Relaxed structures: Al4CN2O

In Al4CN2O, every Al atom was replaced by Ga or In. Each began in the structure of Al4CN2O, and the atoms and the lattice relaxed within its symmetry.

Al4CN2O (I-42m), relaxed in BEEF-vdW (VASP):
{"group": "I-42m", "cell": {"a": 4.428, "c": 9.026}, "sites": [["Al", "8i", 0.2434, 0.2434, 0.8722], ["C", "2a", 0, 0, 0], ["N", "4d", 0, 0.5, 0.25], ["O", "2b", 0, 0, 0.5]]}

Al4CN2O (I-42m), relaxed in BLYP (VASP):
{"group": "I-42m", "cell": {"a": 4.458, "c": 9.071}, "sites": [["Al", "8i", 0.2426, 0.2426, 0.8722], ["C", "2a", 0, 0, 0], ["N", "4d", 0, 0.5, 0.25], ["O", "2b", 0, 0, 0.5]]}

Al4CN2O (I-42m), relaxed in HSE12s (our DFT code):
{"group": "I-42m", "cell": {"a": 4.368, "c": 8.921}, "sites": [["Al", "8i", 0.2447, 0.2447, 0.8723], ["C", "2a", 0, 0, 0], ["N", "4d", 0, 0.5, 0.25], ["O", "2b", 0, 0, 0.5]]}

Ga4CN2O (I-42m), relaxed in BEEF-vdW (VASP):
{"group": "I-42m", "cell": {"a": 4.595, "c": 9.331}, "sites": [["C", "2a", 0, 0, 0], ["Ga", "8i", 0.2389, 0.2389, 0.8722], ["N", "4d", 0, 0.5, 0.25], ["O", "2b", 0, 0, 0.5]]}

Ga4CN2O (I-42m), relaxed in BLYP (VASP):
{"group": "I-42m", "cell": {"a": 4.641, "c": 9.414}, "sites": [["C", "2a", 0, 0, 0], ["Ga", "8i", 0.2386, 0.2386, 0.8723], ["N", "4d", 0, 0.5, 0.25], ["O", "2b", 0, 0, 0.5]]}

Ga4CN2O (I-42m), relaxed in r2SCAN+D4 (our DFT code):
{"group": "I-42m", "cell": {"a": 4.506, "c": 9.171}, "sites": [["C", "2a", 0, 0, 0], ["Ga", "8i", 0.2405, 0.2405, 0.8724], ["N", "4d", 0, 0.5, 0.25], ["O", "2b", 0, 0, 0.5]]}

Ga4CN2O (I-42m), relaxed in HSE06 (our DFT code):
{"group": "I-42m", "cell": {"a": 4.523, "c": 9.201}, "sites": [["C", "2a", 0, 0, 0], ["Ga", "8i", 0.2404, 0.2404, 0.8723], ["N", "4d", 0, 0.5, 0.25], ["O", "2b", 0, 0, 0.5]]}

Ga4CN2O (I-42m), relaxed in HSE12s (our DFT code):
{"group": "I-42m", "cell": {"a": 4.505, "c": 9.168}, "sites": [["C", "2a", 0, 0, 0], ["Ga", "8i", 0.2409, 0.2409, 0.8723], ["N", "4d", 0, 0.5, 0.25], ["O", "2b", 0, 0, 0.5]]}

In4CN2O (I-42m), relaxed in BEEF-vdW (VASP):
{"group": "I-42m", "cell": {"a": 5.086, "c": 10.377}, "sites": [["C", "2a", 0, 0, 0], ["In", "8i", 0.2417, 0.2417, 0.8727], ["N", "4d", 0, 0.5, 0.25], ["O", "2b", 0, 0, 0.5]]}

In4CN2O (I-42m), relaxed in BLYP (VASP):
{"group": "I-42m", "cell": {"a": 5.138, "c": 10.457}, "sites": [["C", "2a", 0, 0, 0], ["In", "8i", 0.2414, 0.2414, 0.8727], ["N", "4d", 0, 0.5, 0.25], ["O", "2b", 0, 0, 0.5]]}

In4CN2O (I-42m), relaxed in r2SCAN+D4 (our DFT code):
{"group": "I-42m", "cell": {"a": 4.987, "c": 10.214}, "sites": [["C", "2a", 0, 0, 0], ["In", "8i", 0.2431, 0.2431, 0.8729], ["N", "4d", 0, 0.5, 0.25], ["O", "2b", 0, 0, 0.5]]}

In4CN2O (I-42m), relaxed in HSE06 (our DFT code):
{"group": "I-42m", "cell": {"a": 4.991, "c": 10.2}, "sites": [["C", "2a", 0, 0, 0], ["In", "8i", 0.2424, 0.2424, 0.8727], ["N", "4d", 0, 0.5, 0.25], ["O", "2b", 0, 0, 0.5]]}

In4CN2O (I-42m), relaxed in HSE12s (our DFT code):
{"group": "I-42m", "cell": {"a": 4.972, "c": 10.167}, "sites": [["C", "2a", 0, 0, 0], ["In", "8i", 0.2428, 0.2428, 0.8728], ["N", "4d", 0, 0.5, 0.25], ["O", "2b", 0, 0, 0.5]]}

Ga4CN2O (I-42m), held on the lattice of Al4CN2O, relaxed in BEEF-vdW (VASP):
{"group": "I-42m", "cell": {"a": 4.428, "c": 9.026}, "sites": [["C", "2a", 0, 0, 0], ["Ga", "8i", 0.2406, 0.2406, 0.8726], ["N", "4d", 0, 0.5, 0.25], ["O", "2b", 0, 0, 0.5]]}

Ga4CN2O (I-42m), held on the lattice of Al4CN2O, relaxed in BLYP (VASP):
{"group": "I-42m", "cell": {"a": 4.458, "c": 9.072}, "sites": [["C", "2a", 0, 0, 0], ["Ga", "8i", 0.2403, 0.2403, 0.8727], ["N", "4d", 0, 0.5, 0.25], ["O", "2b", 0, 0, 0.5]]}

Ga4CN2O (I-42m), held on the lattice of Al4CN2O, relaxed in r2SCAN+D4 (our DFT code):
{"group": "I-42m", "cell": {"a": 4.379, "c": 8.938}, "sites": [["C", "2a", 0, 0, 0], ["Ga", "8i", 0.2419, 0.2419, 0.8727], ["N", "4d", 0, 0.5, 0.25], ["O", "2b", 0, 0, 0.5]]}

Ga4CN2O (I-42m), held on the lattice of Al4CN2O, relaxed in HSE06 (our DFT code):
{"group": "I-42m", "cell": {"a": 4.385, "c": 8.954}, "sites": [["C", "2a", 0, 0, 0], ["Ga", "8i", 0.242, 0.242, 0.8726], ["N", "4d", 0, 0.5, 0.25], ["O", "2b", 0, 0, 0.5]]}

Ga4CN2O (I-42m), held on the lattice of Al4CN2O, relaxed in HSE12s (our DFT code):
{"group": "I-42m", "cell": {"a": 4.368, "c": 8.921}, "sites": [["C", "2a", 0, 0, 0], ["Ga", "8i", 0.2424, 0.2424, 0.8727], ["N", "4d", 0, 0.5, 0.25], ["O", "2b", 0, 0, 0.5]]}
